Relaxed structures: LaAsO4

In LaAsO4, one As atom in 4 was replaced by Si, P or Ge. All runs used one cell of 24 atoms, in which the atoms and the lattice relaxed.

Si substituting for As in LaAsO4 (P21/c), 1 in 4, spin-polarized, relaxed in HSE06:
24
Lattice="-6.7778 0.0148 0.041 -1.7416 -0.0184 -6.8126 0.0156 -7.1935 -0.0236" pbc="T T T"
O -6.255 -2.882 -6.549
O -6.372 -5.721 -6.017
O -8.292 -1.202 -6.021
Si -7.455 -2.498 -5.547
La -4.019 -2.534 -5.341
O -1.728 -3.663 -5.2
O -4.186 -0.031 -5.05
La -1.855 -6.124 -4.935
As -5.341 -6.065 -4.747
O -6.545 -2.047 -4.172
O -4.517 -4.732 -4.129
O -6.476 -6.58 -3.606
O -2.04 -0.712 -3.209
O -2.128 -5.085 -2.629
O -4.1 -2.41 -2.636
As -3.173 -1.127 -2.043
La -6.63 -1.046 -1.773
O -4.296 -7.137 -1.712
O -6.722 -3.524 -1.689
As -1.082 -4.728 -1.377
La -4.392 -4.638 -1.423
O -6.907 -5.986 -0.769
O -2.135 -1.515 -0.778
O -2.178 -4.363 -0.147

Si substituting for As in LaAsO4 (P21/c), 1 in 4, spin-polarized, relaxed in PBEsol:
24
Lattice="-6.7244 0.0145 0.0131 -1.7554 0.0113 -6.7507 0.0154 -7.177 0.008" pbc="T T T"
O -6.25 -2.847 -6.551
O -6.385 -5.644 -5.953
O -8.269 -1.152 -5.999
Si -7.376 -2.402 -5.444
La -4.076 -2.485 -5.258
O -1.74 -3.589 -5.1
O -4.191 -0.019 -5.032
La -1.901 -6.082 -4.882
As -5.331 -6.003 -4.683
O -6.405 -1.993 -4.182
O -4.421 -4.7 -4.081
O -6.47 -6.429 -3.493
O -2.021 -0.728 -3.229
O -2.159 -5.072 -2.604
O -4.11 -2.415 -2.616
As -3.143 -1.137 -2.026
La -6.552 -1.093 -1.867
O -4.272 -7.117 -1.657
O -6.661 -3.539 -1.701
La -4.392 -4.644 -1.429
As -1.082 -4.749 -1.343
O -6.842 -6.013 -0.751
O -2.08 -1.553 -0.774
O -2.174 -4.394 -0.086

Si substituting for As in LaAsO4 (P21/c), 1 in 4, spin-polarized, relaxed in r2SCAN:
24
Lattice="-6.764 0.0181 0.0416 -1.7373 0.0038 -6.7877 0.0192 -7.2062 -0.001" pbc="T T T"
O -6.261 -2.839 -6.565
O -6.385 -5.68 -5.968
O -8.287 -1.173 -5.996
Si -7.4 -2.43 -5.486
La -4.048 -2.5 -5.285
O -1.691 -3.617 -5.135
O -4.217 -0.017 -5.043
La -1.888 -6.112 -4.909
As -5.344 -6.037 -4.703
O -6.471 -2.021 -4.179
O -4.456 -4.729 -4.104
O -6.467 -6.491 -3.52
O -2.042 -0.73 -3.229
O -2.148 -5.095 -2.604
O -4.107 -2.411 -2.619
As -3.152 -1.138 -2.03
La -6.583 -1.082 -1.816
O -4.264 -7.151 -1.66
O -6.711 -3.552 -1.684
As -1.083 -4.761 -1.353
La -4.405 -4.655 -1.419
O -2.101 -1.549 -0.78
O -6.888 -6.019 -0.746
O -2.153 -4.402 -0.092

P substituting for As in LaAsO4 (P21/c), 1 in 4, relaxed in HSE06:
24
Lattice="-6.7123 0.0025 0 -1.7652 -0.0035 -6.7799 0.0027 -7.2032 -0.0044" pbc="T T T"
O -6.366 -2.844 -6.586
O -6.362 -5.694 -5.979
O -8.205 -1.234 -5.993
P -7.368 -2.43 -5.481
La -4.094 -2.503 -5.3
O -1.674 -3.543 -5.154
O -4.179 -0.024 -5.049
La -1.882 -6.094 -4.872
As -5.316 -6.04 -4.72
O -6.447 -2.072 -4.302
O -4.394 -4.749 -4.147
O -6.427 -6.438 -3.518
O -2.031 -0.732 -3.228
O -2.163 -5.127 -2.592
O -4.106 -2.412 -2.636
As -3.149 -1.147 -2.045
La -6.554 -1.14 -1.937
O -4.284 -7.17 -1.694
O -6.681 -3.603 -1.716
La -4.412 -4.697 -1.451
As -1.108 -4.78 -1.34
O -2.109 -1.554 -0.796
O -6.897 -6.06 -0.747
O -2.205 -4.361 -0.13

P substituting for As in LaAsO4 (P21/c), 1 in 4, relaxed in PBEsol:
24
Lattice="-6.672 0.0037 0.0062 -1.7483 -0.0002 -6.7436 0.004 -7.1675 -0.0013" pbc="T T T"
O -6.302 -2.803 -6.57
O -8.167 -1.202 -5.961
O -6.351 -5.65 -5.948
P -7.311 -2.401 -5.45
La -4.043 -2.483 -5.262
O -1.661 -3.528 -5.127
O -4.147 -0.033 -5.024
La -1.887 -6.052 -4.851
As -5.287 -5.996 -4.685
O -6.379 -2.044 -4.266
O -4.338 -4.706 -4.107
O -6.407 -6.374 -3.461
O -1.997 -0.75 -3.237
O -2.179 -5.108 -2.586
O -4.104 -2.415 -2.628
As -3.12 -1.151 -2.032
La -6.494 -1.138 -1.918
O -4.258 -7.125 -1.664
O -6.635 -3.574 -1.706
La -4.399 -4.677 -1.443
As -1.105 -4.768 -1.328
O -2.059 -1.566 -0.782
O -6.828 -6.048 -0.726
O -2.21 -4.372 -0.094

P substituting for As in LaAsO4 (P21/c), 1 in 4, relaxed in r2SCAN:
24
Lattice="-6.7118 0.0049 0.0192 -1.7457 -0.0001 -6.7738 0.0052 -7.2003 -0.0015" pbc="T T T"
O -6.348 -2.814 -6.583
O -6.365 -5.675 -5.958
O -8.195 -1.218 -5.964
P -7.341 -2.412 -5.461
La -4.049 -2.489 -5.278
O -1.643 -3.537 -5.148
O -4.181 -0.019 -5.044
La -1.889 -6.077 -4.873
As -5.312 -6.023 -4.7
O -6.416 -2.055 -4.283
O -4.372 -4.735 -4.131
O -6.414 -6.406 -3.476
O -2.027 -0.755 -3.243
O -2.173 -5.131 -2.586
O -4.106 -2.418 -2.621
As -3.131 -1.155 -2.035
La -6.527 -1.145 -1.912
O -4.259 -7.168 -1.664
O -6.69 -3.6 -1.7
La -4.425 -4.7 -1.444
As -1.112 -4.788 -1.333
O -2.082 -1.568 -0.789
O -6.883 -6.065 -0.728
O -2.199 -4.387 -0.1

Ge substituting for As in LaAsO4 (P21/c), 1 in 4, spin-polarized, relaxed in HSE06:
24
Lattice="-6.8502 0.0315 0.0274 -1.7746 0.0068 -6.8447 0.033 -7.2066 -0.0013" pbc="T T T"
O -6.231 -2.853 -6.599
O -1.63 -1.141 -6.12
O -6.443 -5.683 -6.038
Ge -7.542 -2.464 -5.547
La -4.06 -2.497 -5.372
O -1.856 -3.697 -5.165
O -4.2 -7.175 -5.117
La -1.876 -6.132 -4.938
As -5.406 -6.056 -4.778
O -4.645 -4.715 -4.102
O -6.49 -1.96 -4.117
O -6.546 -6.672 -3.682
O -2.086 -0.724 -3.249
O -4.1 -2.441 -2.65
O -2.1 -5.099 -2.619
As -3.214 -1.13 -2.067
La -6.74 -1 -1.769
O -4.332 -7.154 -1.736
O -6.785 -3.483 -1.646
As -1.073 -4.716 -1.356
La -4.4 -4.635 -1.434
O -6.953 -5.953 -0.779
O -2.167 -1.481 -0.798
O -2.193 -4.364 -0.146

Ge substituting for As in LaAsO4 (P21/c), 1 in 4, spin-polarized, relaxed in PBEsol:
24
Lattice="-6.7852 0.0141 -0.0117 -1.7965 0.0229 -6.7856 0.0147 -7.1926 0.0204" pbc="T T T"
O -6.237 -2.863 -6.608
O -1.663 -1.096 -6.087
O -6.462 -5.629 -5.991
Ge -7.484 -2.396 -5.446
La -4.102 -2.465 -5.302
O -1.885 -3.651 -5.074
O -4.243 0.02 -5.094
La -1.945 -6.092 -4.902
As -5.404 -6.006 -4.725
O -6.359 -1.93 -4.154
O -4.537 -4.695 -4.082
O -6.56 -6.491 -3.562
O -2.063 -0.772 -3.283
O -2.161 -5.119 -2.592
O -4.127 -2.455 -2.622
As -3.182 -1.152 -2.061
La -6.638 -1.074 -1.865
O -4.322 -7.144 -1.707
O -6.73 -3.528 -1.705
La -4.417 -4.663 -1.452
As -1.088 -4.747 -1.336
O -6.881 -5.999 -0.784
O -2.118 -1.519 -0.795
O -2.196 -4.4 -0.093

Ge substituting for As in LaAsO4 (P21/c), 1 in 4, spin-polarized, relaxed in r2SCAN:
24
Lattice="-6.8314 0.0266 0.0219 -1.7751 0.0328 -6.8415 0.0279 -7.2033 0.0274" pbc="T T T"
O -6.229 -2.821 -6.59
O -1.646 -1.102 -6.118
O -6.468 -5.648 -6.01
Ge -7.507 -2.392 -5.492
La -4.044 -2.45 -5.345
O -4.207 -7.145 -5.135
O -1.831 -3.641 -5.098
La -1.919 -6.081 -4.926
As -5.407 -6.027 -4.77
O -4.629 -4.699 -4.078
O -6.418 -1.843 -4.145
O -6.538 -6.65 -3.645
O -2.103 -0.762 -3.299
O -2.131 -5.122 -2.585
O -4.14 -2.437 -2.623
As -3.198 -1.14 -2.071
La -6.677 -1.048 -1.777
O -4.308 -7.145 -1.693
O -6.784 -3.507 -1.664
La -4.422 -4.643 -1.412
As -1.084 -4.739 -1.333
O -6.912 -5.97 -0.776
O -2.14 -1.512 -0.813
O -2.173 -4.406 -0.082
